Relaxed structures from a DFT study of Sn on Al's site in Al2O3 (R-3c)

They can include metastable forms, forms that only their symmetry keeps from distorting, and reference structures, such as a clean host or a free molecule. Many lattices were held, and may come from another functional.

A supercell with the defect (31 Al, 48 O and 1 Sn atoms, charge -1), relaxed in r2SCAN:
80
Lattice="-4.7539 -8.2341 0 -9.5079 0 0 -4.7539 -2.7447 -8.6536" pbc="T T T"
Al -14.262 -8.234 -8.416
Al -9.513 -8.16 -8.431
Al -7.192 -4.157 -8.432
Al -11.82 -4.149 -8.431
O -8.372 -9.218 -7.577
O -11.154 -8.365 -7.563
O -8.757 -6.694 -7.585
O -10.929 -5.537 -7.585
O -6.193 -5.478 -7.564
O -13.308 -4.609 -7.578
O -8.838 -4.234 -7.585
O -11.176 -2.623 -7.563
O -6.845 -2.639 -7.579
O -13.443 -9.557 -7.547
O -15.817 -8.279 -7.547
O -13.524 -6.864 -7.547
Sn -4.753 -2.743 -7.152
Al -11.887 -6.876 -6.73
Al -7.118 -6.857 -6.73
Al -9.519 -2.736 -6.73
Al -9.508 -5.489 -6.257
Al -16.615 -9.563 -6.221
Al -11.935 -9.607 -6.222
Al -14.237 -5.532 -6.222
O -14.986 -9.713 -5.375
O -12.62 -8.124 -5.375
O -7.845 -8.093 -5.369
O -15.179 -6.868 -5.375
O -10.421 -6.865 -5.409
O -12.594 -5.63 -5.369
O -7.86 -5.594 -5.409
O -10.243 -4.011 -5.41
O -8.085 -2.748 -5.369
O -10.324 -9.672 -5.322
O -5.478 -4.106 -5.321
O -12.721 -2.69 -5.319
Al -9.514 -8.233 -4.564
Al -11.881 -4.112 -4.563
Al -7.128 -4.123 -4.564
Al -14.262 -8.234 -4.541
Al -4.754 -2.745 -4.175
Al -11.885 -6.86 -4.077
Al -7.133 -6.862 -4.078
Al -9.506 -2.746 -4.078
O -8.792 -6.964 -3.251
O -11.144 -5.371 -3.251
O -8.588 -4.132 -3.251
O -3.823 -4.102 -3.251
O -6.395 -2.872 -3.251
O -4.045 -1.258 -3.252
O -10.984 -8.216 -3.207
O -6.206 -8.232 -3.222
O -13.534 -6.977 -3.221
O -6.411 -5.402 -3.208
O -11.129 -2.851 -3.207
O -8.785 -1.257 -3.222
Al -9.508 -5.49 -2.405
Al -4.735 -5.478 -2.416
Al -7.131 -1.395 -2.415
Al -2.397 -1.362 -2.416
Al -14.263 -8.234 -1.888
Al -9.529 -8.234 -1.945
Al -11.874 -4.101 -1.945
Al -7.122 -4.135 -1.945
O -7.892 -8.351 -1.141
O -10.24 -6.745 -1.091
O -12.793 -5.46 -1.141
O -8.055 -5.496 -1.092
O -10.228 -4.23 -1.092
O -5.476 -4.225 -1.087
O -7.841 -2.661 -1.142
O -3.112 -2.632 -1.087
O -5.675 -1.38 -1.086
O -12.613 -8.341 -1.038
O -5.488 -6.754 -1.039
O -10.426 -1.376 -1.039
Al -7.198 -6.875 -0.234
Al -11.864 -6.797 -0.233
Al -9.464 -2.796 -0.234
Al -4.754 -2.745 -0.239

A supercell with the defect (63 Al, 96 O and 1 Sn atoms, charge -1), relaxed in r2SCAN:
160
Lattice="9.5079 -5.4894 -4.3268 0 10.9788 -4.3268 9.5079 5.4894 4.3268" pbc="T T T"
Sn 9.508 5.49 -7.153
Al 9.525 2.706 -6.223
Al 7.088 6.866 -6.223
Al 11.91 6.897 -6.223
O 8.781 -1.467 -5.412
O 8.576 1.356 -5.402
O 11.178 2.606 -5.381
O 6.176 5.485 -5.381
O 13.554 6.749 -5.402
O 15.896 8.339 -5.412
O 6.394 8.363 -5.402
O 11.17 8.378 -5.381
O 3.846 9.597 -5.412
O 8.78 4.132 -5.322
O 11.047 5.538 -5.322
O 8.696 6.798 -5.322
Al 9.52 0.023 -4.565
Al 7.13 4.108 -4.556
Al 11.893 4.121 -4.556
Al 4.768 8.213 -4.565
Al 9.501 8.24 -4.556
Al 14.236 8.233 -4.565
Al 9.508 5.49 -4.163
Al 9.504 -2.665 -4.106
Al 7.128 1.372 -4.082
Al 11.893 1.376 -4.09
Al 4.753 5.481 -4.09
Al 14.264 5.487 -4.082
Al 2.448 9.57 -4.106
Al 7.132 9.61 -4.082
Al 11.878 9.611 -4.09
Al 16.571 9.564 -4.106
O 10.662 -3.723 -3.255
O 10.236 -1.191 -3.254
O 12.812 0.006 -3.251
O 3.107 5.37 -3.251
O 3.358 8.199 -3.254
O 0.952 9.097 -3.255
O 14.93 9.461 -3.254
O 12.605 11.092 -3.251
O 16.91 11.096 -3.255
O 7.854 -2.859 -3.242
O 5.479 -1.239 -3.248
O 8.045 0.003 -3.242
O 5.479 1.266 -3.247
O 10.234 1.288 -3.247
O 7.843 2.837 -3.214
O 12.619 2.859 -3.243
O 5.674 4.111 -3.243
O 10.438 4.128 -3.235
O 15.18 4.112 -3.247
O 7.864 5.364 -3.235
O 12.638 5.374 -3.214
O 17.35 5.365 -3.247
O 5.506 6.961 -3.247
O 10.221 6.976 -3.235
O 14.991 6.966 -3.242
O 12.784 8.22 -3.247
O 17.565 8.232 -3.242
O 8.043 8.258 -3.214
O 5.488 9.5 -3.242
O 10.231 9.499 -3.243
O 3.104 11.096 -3.242
O 7.865 11.091 -3.247
O 5.695 12.343 -3.248
Al 7.131 -1.371 -2.401
Al 11.892 -1.376 -2.417
Al 4.755 2.748 -2.407
Al 14.258 2.744 -2.407
Al 9.509 2.763 -2.409
Al 2.37 6.858 -2.417
Al 7.146 6.852 -2.409
Al 11.868 6.854 -2.409
Al 16.638 6.861 -2.401
Al 4.755 10.979 -2.401
Al 9.51 10.976 -2.407
Al 14.262 10.987 -2.417
Al 4.756 0.002 -1.928
Al 9.511 0.014 -1.926
Al 14.245 0.004 -1.945
Al 2.389 4.129 -1.945
Al 7.139 4.119 -1.926
Al 11.879 4.124 -1.926
Al 16.636 4.119 -1.927
Al 4.765 8.225 -1.926
Al 9.505 8.226 -1.925
Al 14.248 8.23 -1.926
Al 7.131 12.348 -1.928
Al 11.889 12.335 -1.945
O 8.588 -1.361 -1.08
O 13.34 -1.357 -1.075
O 6.403 -0.106 -1.082
O 11.156 -0.098 -1.089
O 15.879 -0.112 -1.139
O 4.045 1.49 -1.088
O 8.782 1.488 -1.077
O 13.52 1.494 -1.103
O 6.224 2.745 -1.077
O 1.471 2.773 -1.139
O 10.96 2.754 -1.082
O 15.703 2.759 -1.088
O 4.042 4.013 -1.103
O 8.78 4.009 -1.07
O 13.527 4.018 -1.077
O 1.662 5.594 -1.075
O 6.412 5.6 -1.082
O 11.154 5.6 -1.07
O 15.906 5.599 -1.083
O 3.845 6.855 -1.089
O 8.589 6.86 -1.07
O 13.336 6.862 -1.077
O 6.405 8.118 -1.077
O 11.151 8.115 -1.082
O 15.9 8.118 -1.08
O 4.036 9.711 -1.08
O 8.773 9.706 -1.077
O 13.522 9.711 -1.089
O 6.214 10.976 -1.082
O 10.962 10.962 -1.103
O 8.775 12.22 -1.088
O 13.521 12.232 -1.075
O 11.173 13.808 -1.139
O 1.656 -0.104 -1.046
O 18.278 1.486 -1.046
O 8.59 15.086 -1.046
Al 11.88 1.377 -0.253
Al 4.76 5.492 -0.253
Al 11.884 9.6 -0.253
Al 2.419 1.443 -0.236
Al 7.142 1.367 -0.241
Al 16.557 1.374 -0.236
Al 9.508 5.49 -0.227
Al 14.261 5.502 -0.241
Al 7.121 9.6 -0.241
Al 9.547 13.652 -0.236
Al 9.509 2.746 0.241
Al 4.811 2.762 0.234
Al 14.219 2.786 0.234
Al 7.132 6.86 0.241
Al 11.883 6.862 0.241
Al 9.494 10.921 0.234
O 10.42 1.364 1.068
O 15.06 1.467 1.105
O 7.863 2.64 1.091
O 12.584 2.646 1.057
O 3.249 2.693 1.105
O 5.508 4.247 1.057
O 10.227 4.232 1.094
O 8.059 5.496 1.094
O 12.799 5.49 1.092
O 10.238 6.741 1.094
O 5.479 6.762 1.068
O 7.862 8.339 1.091
O 12.624 8.342 1.068
O 10.432 9.575 1.057
O 10.215 12.309 1.105
Al 7.13 4.131 1.92
Al 11.873 4.109 1.92
Al 9.521 8.228 1.92
Al 9.508 5.49 2.434

A supercell with the defect (31 Al, 48 O and 1 Sn atoms, charge -1), relaxed in HSE06:
80
Lattice="-4.7509 -8.2288 0 -9.5018 0 0 -4.7509 -2.7429 -8.6486" pbc="T T T"
Al -14.253 -8.228 -8.414
Al -9.507 -8.154 -8.43
Al -7.188 -4.155 -8.431
Al -11.812 -4.146 -8.43
O -8.367 -9.212 -7.578
O -11.147 -8.359 -7.563
O -8.751 -6.689 -7.586
O -10.922 -5.534 -7.586
O -6.189 -5.474 -7.563
O -13.3 -4.605 -7.578
O -8.833 -4.231 -7.585
O -11.169 -2.621 -7.563
O -6.84 -2.636 -7.58
O -13.433 -9.55 -7.546
O -15.807 -8.274 -7.547
O -13.516 -6.858 -7.547
Sn -4.75 -2.741 -7.155
Al -11.879 -6.87 -6.732
Al -7.114 -6.852 -6.732
Al -9.512 -2.734 -6.732
Al -9.502 -5.485 -6.257
Al -16.603 -9.557 -6.22
Al -11.927 -9.6 -6.221
Al -14.228 -5.529 -6.221
O -14.976 -9.707 -5.376
O -12.612 -8.118 -5.375
O -7.839 -8.087 -5.37
O -15.17 -6.863 -5.375
O -10.415 -6.86 -5.41
O -12.585 -5.626 -5.37
O -7.854 -5.591 -5.411
O -10.236 -4.008 -5.411
O -8.08 -2.746 -5.37
O -10.316 -9.666 -5.326
O -5.475 -4.102 -5.325
O -12.713 -2.689 -5.322
Al -9.508 -8.228 -4.567
Al -11.873 -4.108 -4.566
Al -7.123 -4.121 -4.567
Al -14.253 -8.229 -4.543
Al -4.751 -2.743 -4.178
Al -11.877 -6.855 -4.079
Al -7.129 -6.858 -4.079
Al -9.499 -2.744 -4.079
O -8.787 -6.959 -3.253
O -11.136 -5.366 -3.254
O -8.582 -4.13 -3.254
O -3.82 -4.099 -3.255
O -6.391 -2.87 -3.255
O -4.042 -1.256 -3.255
O -10.977 -8.21 -3.209
O -6.202 -8.226 -3.224
O -13.525 -6.972 -3.223
O -6.406 -5.399 -3.21
O -11.122 -2.848 -3.209
O -8.779 -1.256 -3.224
Al -9.502 -5.486 -2.409
Al -4.731 -5.473 -2.421
Al -7.126 -1.395 -2.42
Al -2.396 -1.36 -2.421
Al -14.253 -8.228 -1.889
Al -9.523 -8.228 -1.948
Al -11.866 -4.097 -1.948
Al -7.117 -4.132 -1.948
O -7.888 -8.345 -1.145
O -10.234 -6.74 -1.095
O -12.784 -5.455 -1.145
O -8.05 -5.493 -1.096
O -10.221 -4.226 -1.095
O -5.472 -4.223 -1.091
O -7.835 -2.659 -1.146
O -3.11 -2.629 -1.091
O -5.671 -1.379 -1.09
O -12.606 -8.336 -1.039
O -5.483 -6.75 -1.04
O -10.418 -1.373 -1.041
Al -7.193 -6.871 -0.239
Al -11.856 -6.792 -0.238
Al -9.457 -2.794 -0.239
Al -4.751 -2.742 -0.245

A supercell with the defect (31 Al, 48 O and 1 Sn atoms, charge -1), relaxed in PBEsol:
80
Lattice="-4.7727 -8.2666 0 -9.5455 0 0 -4.7727 -2.7555 -8.6721" pbc="T T T"
Al -9.553 -8.192 -8.452
Al -11.866 -4.162 -8.451
Al -7.219 -4.175 -8.452
Al -14.318 -8.266 -8.437
O -13.489 -9.593 -7.567
O -8.407 -9.256 -7.596
O -11.2 -8.397 -7.584
O -15.882 -8.317 -7.568
O -13.581 -6.885 -7.568
O -8.793 -6.719 -7.607
O -10.971 -5.558 -7.607
O -6.216 -5.501 -7.585
O -13.362 -4.624 -7.596
O -8.872 -4.252 -7.606
O -11.219 -2.631 -7.584
O -6.868 -2.649 -7.598
Sn -4.772 -2.753 -7.18
Al -11.935 -6.9 -6.752
Al -7.147 -6.886 -6.752
Al -9.553 -2.746 -6.752
Al -9.546 -5.51 -6.272
Al -16.681 -9.604 -6.235
Al -11.978 -9.643 -6.236
Al -14.296 -5.551 -6.235
O -15.043 -9.754 -5.391
O -12.669 -8.153 -5.391
O -7.875 -8.124 -5.385
O -15.242 -6.895 -5.391
O -10.465 -6.891 -5.425
O -12.643 -5.653 -5.385
O -7.89 -5.619 -5.426
O -10.282 -4.025 -5.426
O -8.118 -2.758 -5.385
O -10.364 -9.711 -5.337
O -5.499 -4.122 -5.336
O -12.771 -2.7 -5.333
Al -14.318 -8.267 -4.559
Al -9.552 -8.266 -4.582
Al -11.928 -4.128 -4.581
Al -7.156 -4.14 -4.581
Al -4.772 -2.755 -4.192
Al -11.932 -6.886 -4.088
Al -7.162 -6.889 -4.088
Al -9.543 -2.757 -4.088
O -8.828 -6.993 -3.262
O -11.189 -5.39 -3.263
O -8.62 -4.148 -3.263
O -3.836 -4.117 -3.263
O -6.42 -2.884 -3.263
O -4.063 -1.261 -3.263
O -6.229 -8.264 -3.233
O -11.026 -8.247 -3.217
O -13.589 -7.006 -3.232
O -6.438 -5.423 -3.218
O -11.172 -2.864 -3.216
O -8.821 -1.259 -3.232
Al -9.545 -5.511 -2.418
Al -4.754 -5.498 -2.43
Al -7.158 -1.401 -2.43
Al -2.407 -1.368 -2.43
Al -9.565 -8.266 -1.951
Al -11.922 -4.118 -1.951
Al -7.151 -4.149 -1.951
Al -14.319 -8.266 -1.893
O -7.92 -8.386 -1.147
O -10.279 -6.771 -1.098
O -12.847 -5.482 -1.147
O -8.089 -5.516 -1.099
O -10.268 -4.249 -1.098
O -5.497 -4.243 -1.096
O -7.871 -2.667 -1.148
O -3.124 -2.641 -1.096
O -5.698 -1.385 -1.094
O -12.663 -8.374 -1.041
O -5.509 -6.78 -1.042
O -10.467 -1.38 -1.042
Al -7.226 -6.901 -0.241
Al -11.91 -6.824 -0.24
Al -9.502 -2.807 -0.241
Al -4.773 -2.755 -0.248
